Relaxed structures: Ge11Si

One point defect at a time was put into Ge11Si: Si-on-Ge antisite (site 3 of 11); Li interstitial. The perfect cell has 36 atoms. Its lattice was held, and the atoms relaxed.

Ge11Si (P1), relaxed in PBEsol (GPAW):
36
Lattice="1.8408 -4.0131 -7.8114 8.6953 6.0196 -0.0114 8.6953 -6.0196 -0.0114" pbc="T T T"
Si 10.537 -6.019 -7.821
Si 1.841 -4.013 -7.81
Si 10.537 -2.006 -7.821
Ge 11.862 -8.026 -7.507
Ge 11.862 -4.013 -7.507
Ge 11.862 0 -7.507
Ge 7.349 -4.013 -6.525
Ge 16.044 -2.006 -6.536
Ge 7.349 0 -6.525
Ge 8.732 -6.02 -6.218
Ge 17.427 -4.013 -6.229
Ge 8.732 -2.007 -6.218
Ge 12.824 -4.013 -5.234
Ge 4.128 -2.006 -5.222
Ge 12.824 0 -5.234
Ge 5.511 -4.013 -4.892
Ge 14.206 -2.007 -4.904
Ge 5.511 0 -4.892
Ge 9.617 -6.019 -3.918
Ge 9.617 -2.006 -3.918
Ge 9.617 2.007 -3.918
Ge 10.992 -4.013 -3.596
Ge 2.297 -2.007 -3.585
Ge 10.992 0 -3.596
Ge 6.411 -4.013 -2.599
Ge 15.106 -2.006 -2.611
Ge 6.411 0 -2.599
Ge 7.793 -6.02 -2.254
Ge 7.793 -2.007 -2.254
Ge 7.793 2.007 -2.254
Ge 11.883 -4.013 -1.31
Ge 3.187 -2.007 -1.298
Ge 11.883 0 -1.31
Ge 13.259 -2.007 -0.99
Ge 4.564 0 -0.978
Ge 13.259 2.006 -0.99

A neutral Si-on-Ge antisite (site 3 of 11) in Ge11Si (P1), 36-atom cell, relaxed in PBEsol (GPAW):
36
Lattice="1.8408 -4.0131 -7.8114 8.6953 6.0196 -0.0114 8.6953 -6.0196 -0.0114" pbc="T T T"
Si 10.506 -2.006 -7.794
Si 10.535 2.008 -7.818
Ge 11.863 -8.027 -7.508
Ge 11.853 -4.009 -7.504
Ge 11.852 -0.004 -7.501
Ge 7.372 -3.98 -6.523
Ge 16.043 -2.008 -6.537
Ge 7.374 -0.03 -6.519
Ge 8.731 -6.015 -6.225
Ge 17.428 -4.019 -6.221
Si 8.734 -2.006 -6.219
Ge 12.83 -4.018 -5.237
Ge 4.129 -2.007 -5.222
Ge 12.829 0.006 -5.235
Ge 5.521 -4.007 -4.897
Ge 14.205 -2.006 -4.904
Ge 5.52 -0.006 -4.896
Ge 9.607 -2.006 -3.958
Ge 9.616 -6.02 -3.922
Ge 9.617 2.007 -3.905
Ge 10.99 -4.011 -3.606
Ge 2.299 -2.004 -3.579
Ge 10.993 -0.005 -3.6
Ge 6.412 -4.012 -2.6
Ge 15.103 -2.005 -2.61
Ge 6.408 -0.002 -2.599
Ge 7.793 -6.02 -2.255
Ge 7.799 -2.006 -2.267
Ge 7.786 2.006 -2.243
Ge 11.879 -4.01 -1.316
Ge 3.184 -2.006 -1.289
Ge 11.876 -0.004 -1.307
Ge 13.261 -2.009 -0.981
Ge 4.563 0.004 -0.973
Ge 13.256 2.004 -0.992
Si 8.698 -2.007 -0.017

A neutral Li interstitial in Ge11Si (P1), 36-atom cell, relaxed in PBEsol (GPAW):
37
Lattice="1.8408 -4.0131 -7.8114 8.6953 6.0196 -0.0114 8.6953 -6.0196 -0.0114" pbc="T T T"
Si 10.557 -6.025 -7.759
Si 10.533 2.006 -7.819
Ge 11.87 -8.041 -7.507
Ge 11.875 -4.014 -7.519
Ge 11.863 0.007 -7.524
Ge 7.347 -4.02 -6.54
Ge 16.047 -2.007 -6.548
Ge 7.347 0.017 -6.539
Ge 8.791 -2.002 -6.275
Ge 8.726 -6.023 -6.205
Ge 17.435 -4.006 -6.233
Ge 12.787 -3.953 -5.235
Ge 4.118 -2.011 -5.22
Ge 12.783 -0.062 -5.243
Ge 5.463 -4.09 -4.898
Ge 14.235 -2.007 -4.893
Ge 5.461 0.068 -4.9
Li 6.901 -2.01 -4.553
Ge 9.613 -6.024 -3.916
Ge 9.63 -2.003 -3.913
Ge 9.619 2.016 -3.93
Ge 10.98 -4.021 -3.586
Ge 2.298 -2.004 -3.579
Ge 10.983 0.012 -3.586
Ge 6.408 -4.032 -2.583
Ge 15.111 -2.003 -2.599
Ge 6.408 0.01 -2.585
Ge 7.8 2.011 -2.275
Ge 7.806 -6.027 -2.247
Ge 7.82 -2.011 -2.171
Ge 11.88 -4.007 -1.312
Ge 3.189 -2.004 -1.304
Ge 11.893 0 -1.315
Ge 13.258 -2.01 -0.998
Ge 4.552 0.004 -0.985
Ge 13.253 2.012 -0.989
Si 8.733 2.006 -0.057
